Relaxed structures: Ga5As3Sb2

One point defect at a time was put into Ga5As3Sb2: Ga-on-As antisite (site 1 of 2); Sb vacancy. The perfect cell has 30 atoms. Its lattice was held, and the atoms relaxed.

Ga5As3Sb2 (I-4m2), relaxed in r2SCAN (our DFT code):
{"group": "I-4m2", "cell": {"a": 4.146, "c": 29.222}, "sites": [["As", "2d", 0, 0.5, 0.75], ["As", "4f", 0, 0.5, 0.547], ["Ga", "2a", 0, 0, 0], ["Ga", "4e", 0, 0, 0.2027], ["Ga", "4e", 0, 0, 0.4058], ["Sb", "4f", 0, 0.5, 0.1485]]}

Ga5As3Sb2 (I-4m2), relaxed in PBEsol (our DFT code):
{"group": "I-4m2", "cell": {"a": 4.139, "c": 29.127}, "sites": [["As", "2d", 0, 0.5, 0.75], ["As", "4f", 0, 0.5, 0.547], ["Ga", "2a", 0, 0, 0], ["Ga", "4e", 0, 0, 0.2028], ["Ga", "4e", 0, 0, 0.4058], ["Sb", "4f", 0, 0.5, 0.1485]]}

Ga5As3Sb2 (I-4m2), relaxed in LDA (CP2K):
{"group": "I-4m2", "cell": {"a": 4.109, "c": 28.898}, "sites": [["As", "2d", 0, 0.5, 0.75], ["As", "4f", 0, 0.5, 0.5471], ["Ga", "2a", 0, 0, 0], ["Ga", "4e", 0, 0, 0.2027], ["Ga", "4e", 0, 0, 0.4056], ["Sb", "4f", 0, 0.5, 0.1486]]}

A neutral Ga-on-As antisite (site 1 of 2) in Ga5As3Sb2 (I-4m2), 30-atom cell, relaxed in r2SCAN (our DFT code):
30
Lattice="4.1458 4.1458 0 8.2915 -4.1458 0 -2.0729 -2.0729 -14.611" pbc="T T T"
Ga 2.076 -2.077 -14.553
Ga 10.362 -2.069 -14.553
As 6.184 -4.12 -13.237
Ga 2.073 0 -13.222
As 6.253 -0.026 -13.237
Ga 8.269 -4.15 -11.941
Ga 4.168 0.005 -11.941
Ga 4.146 -4.146 -11.847
Sb 0 -2.073 -10.304
Sb 8.282 -2.102 -10.286
Sb 4.156 -2.044 -10.286
Ga 2.075 -2.063 -8.695
Ga 6.219 -2.073 -8.667
Ga 2.071 2.063 -8.695
As 6.218 -4.155 -7.307
As 2.073 0 -7.305
As 6.219 0.009 -7.307
Ga 0.002 -0.005 -5.922
Ga 4.144 0.005 -5.922
Ga 8.292 0 -5.918
Sb 4.138 -2.068 -4.333
Sb 8.299 -2.078 -4.333
Sb 4.146 2.073 -4.331
Ga 6.219 -2.073 -2.75
Ga 2.079 2.071 -2.729
Ga 6.213 2.075 -2.729
As 2.073 0 -1.356
As 6.211 -0.004 -1.373
As 10.372 0.004 -1.373
Ga 8.292 0 -0.017

A neutral Ga-on-As antisite (site 1 of 2) in Ga5As3Sb2 (I-4m2), 30-atom cell, relaxed in PBEsol (our DFT code):
30
Lattice="4.139 4.139 0 8.2779 -4.139 0 -2.0695 -2.0695 -14.5637" pbc="T T T"
Ga 2.072 -2.069 -14.507
Ga 10.345 -2.07 -14.507
As 6.175 -4.116 -13.193
Ga 2.069 0 -13.18
As 6.242 -0.023 -13.193
Ga 8.259 -4.144 -11.904
Ga 4.157 0.005 -11.904
Ga 4.139 -4.139 -11.806
Sb 0 -2.069 -10.273
Sb 8.266 -2.102 -10.253
Sb 4.151 -2.037 -10.253
Ga 2.071 -2.06 -8.667
Ga 2.068 2.06 -8.667
Ga 6.208 -2.069 -8.636
As 6.209 -4.149 -7.283
As 2.069 0 -7.284
As 6.208 0.01 -7.283
Ga 0.003 -0.007 -5.904
Ga 4.136 0.007 -5.904
Ga 8.278 0 -5.899
Sb 4.13 -2.063 -4.32
Sb 8.287 -2.075 -4.32
Sb 4.139 2.069 -4.316
Ga 6.208 -2.069 -2.742
Ga 2.076 2.068 -2.718
Ga 6.202 2.071 -2.718
As 6.199 -0.005 -1.367
As 10.357 0.005 -1.367
As 2.069 0 -1.349
Ga 8.278 0 -0.017

A neutral Ga-on-As antisite (site 1 of 2) in Ga5As3Sb2 (I-4m2), 30-atom cell, relaxed in LDA (CP2K):
30
Lattice="4.1092 4.1092 0 8.2185 -4.1092 0 -2.0546 -2.0546 -14.449" pbc="T T T"
Ga 2.057 -2.048 -14.393
Ga 2.052 2.048 -14.393
As 6.134 -4.09 -13.087
Ga 2.055 0 -13.076
As 6.194 -0.02 -13.087
Ga 8.208 -4.114 -11.803
Ga 4.119 0.005 -11.803
Ga 4.109 -4.109 -11.708
Sb 0 -2.055 -10.19
Sb 8.207 -2.086 -10.171
Sb 4.121 -2.024 -10.171
Ga 6.164 -2.055 -8.574
Ga 2.056 -2.046 -8.604
Ga 2.053 2.046 -8.604
As 6.164 -4.119 -7.226
As 2.055 0 -7.227
As 6.164 0.01 -7.226
Ga 0.003 -0.007 -5.854
Ga 4.106 0.007 -5.854
Ga 8.218 0 -5.849
Sb 8.226 -2.061 -4.287
Sb 4.101 -2.049 -4.287
Sb 4.109 2.055 -4.282
Ga 6.164 -2.055 -2.728
Ga 2.06 2.053 -2.704
Ga 6.159 2.056 -2.704
As 6.154 -0.005 -1.357
As 10.283 0.005 -1.357
As 2.055 0 -1.34
Ga 8.218 0 -0.015

A neutral Sb vacancy in Ga5As3Sb2 (I-4m2), 30-atom cell, relaxed in r2SCAN (our DFT code):
29
Lattice="4.1458 4.1458 0 8.2915 -4.1458 0 -2.0729 -2.0729 -14.611" pbc="T T T"
Ga 2.154 -2.058 -14.588
Ga 10.283 -2.087 -14.588
Ga 6.219 -2.073 -14.541
As 6.227 -4.189 -13.189
As 2.073 0 -13.192
As 6.211 0.043 -13.189
Ga 4.146 -4.146 -11.836
Ga 0.015 -0.632 -11.836
Ga 4.131 0.632 -11.836
Sb 8.34 -2.315 -10.375
Sb 4.098 -1.831 -10.375
Ga 6.219 -2.073 -8.756
Ga 2.066 -2.049 -8.696
Ga 2.08 2.049 -8.696
As 6.222 -4.14 -7.356
As 6.216 -0.006 -7.356
As 2.073 0 -7.296
Ga 8.266 -4.144 -5.929
Ga 4.171 -0.002 -5.929
Ga 8.292 0 -5.949
Sb 4.149 -2.071 -4.349
Sb 8.288 -2.074 -4.349
Sb 4.146 2.073 -4.326
Ga 6.219 -2.073 -2.752
Ga 2.058 2.047 -2.729
Ga 6.233 2.099 -2.729
As 6.255 0.001 -1.381
As 10.328 -0.001 -1.381
As 2.073 0 -1.305

A neutral Sb vacancy in Ga5As3Sb2 (I-4m2), 30-atom cell, relaxed in PBEsol (our DFT code):
29
Lattice="4.139 4.139 0 8.2779 -4.139 0 -2.0695 -2.0695 -14.5637" pbc="T T T"
Ga 2.128 -2.071 -14.521
Ga 6.208 -2.069 -14.485
Ga 10.289 -2.068 -14.521
As 6.221 -4.169 -13.111
As 2.069 0 -13.136
As 6.195 0.03 -13.111
Ga 4.139 -4.139 -11.758
Ga 0.025 -0.466 -11.717
Ga 4.114 0.466 -11.717
Sb 8.449 -2.251 -10.245
Sb 3.968 -1.888 -10.245
Ga 1.637 -2.043 -8.761
Ga 2.502 2.043 -8.761
Ga 6.208 -2.069 -8.724
As 6.241 -4.15 -7.362
As 6.175 0.011 -7.362
As 2.069 0 -7.332
Ga 8.278 0 -5.991
Ga 8.276 -4.085 -5.946
Ga 4.141 -0.054 -5.946
Sb 4.139 2.069 -4.376
Sb 4.141 -2.094 -4.338
Sb 8.276 -2.045 -4.338
Ga 6.208 -2.069 -2.741
Ga 2.077 2.061 -2.739
Ga 6.201 2.078 -2.739
As 6.231 -0.004 -1.361
As 10.325 0.004 -1.361
As 2.069 0 -1.318

A neutral Sb vacancy in Ga5As3Sb2 (I-4m2), 30-atom cell, relaxed in LDA (CP2K):
29
Lattice="4.1092 4.1092 0 8.2185 -4.1092 0 -2.0546 -2.0546 -14.449" pbc="T T T"
Ga 6.164 -2.055 -14.366
Ga 10.192 -2.074 -14.411
Ga 2.135 -2.035 -14.411
As 6.187 -4.156 -13.024
As 2.055 0 -13.005
As 6.141 0.047 -13.024
Ga 4.109 -4.109 -11.708
Ga 0.016 -0.633 -11.644
Ga 4.093 0.633 -11.644
Sb 8.263 -2.291 -10.27
Sb 4.065 -1.818 -10.27
Ga 6.164 -2.055 -8.665
Ga 2.019 -2.033 -8.645
Ga 2.091 2.033 -8.645
As 6.172 -4.109 -7.289
As 6.156 0 -7.289
As 2.055 0 -7.244
Ga 8.199 -4.103 -5.875
Ga 4.129 -0.006 -5.875
Ga 8.218 0 -5.896
Sb 4.113 -2.055 -4.309
Sb 8.215 -2.054 -4.309
Sb 4.109 2.055 -4.288
Ga 6.164 -2.055 -2.729
Ga 2.04 2.029 -2.705
Ga 6.178 2.08 -2.705
As 6.2 0 -1.362
As 10.237 0 -1.362
As 2.055 0 -1.284
